Pb3CGe2 (I-4m2)

This crystal was derived from Si3CGe2 (I-4m2; itself made from SiGe by substitution) by replacing Si by Pb.

PBEsol: plane-wave DFT (GPAW), gave the structure
PET-OMAD-S: machine-learned potential, relaxed for itself

Computing times, on virtual CPUs of a shared server
Method | k-points | One run
PBEsol (GPAW) | 9×9×9 | 3.5 min on 8 CPUs
PET-OMAD-S | n/a | under 1 s on 1 CPU
One run is the wall time to compute the 6-atom cell from scratch, at fixed geometry with those k-points, plus any analysis of its bands, orbitals and charges, which differs between methods.

The density of states is a broadened average over interpolated bands, and can be 20% or more from the value at the Fermi level itself. The formation energy's elemental references include diamond-cubic C.

{"space_group": "I-4m2 (No. 119)", "abc_angstrom": [4.185, 4.185, 18.258], "angles": [90, 90, 90], "sites": [["C", "2c", 0, 0.5, 0.25], ["Pb", "4e", 0, 0, 0.1848], ["Pb", "2b", 0, 0, 0.5], ["Ge", "4f", 0.5, 0, 0.0915]]}

Property | Method and value
Formation energy (eV/atom) | PBEsol gives 0.783, PET-OMAD-S gives 0.790
Volume per atom (Å³) | PBEsol gives 26.65, PET-OMAD-S gives 26.78
Bulk modulus (GPa) | PET-OMAD-S gives 48
Density of states at E_F (states/eV per atom) | PBEsol gives 0.30

It has no band gap in PBEsol, and the states at the Fermi level are mainly Ge p and Pb p.

At 0 K, PET-OMAD-S finds no imaginary vibration in a supercell of 24 atoms. In PBEsol it is unstable against its elements.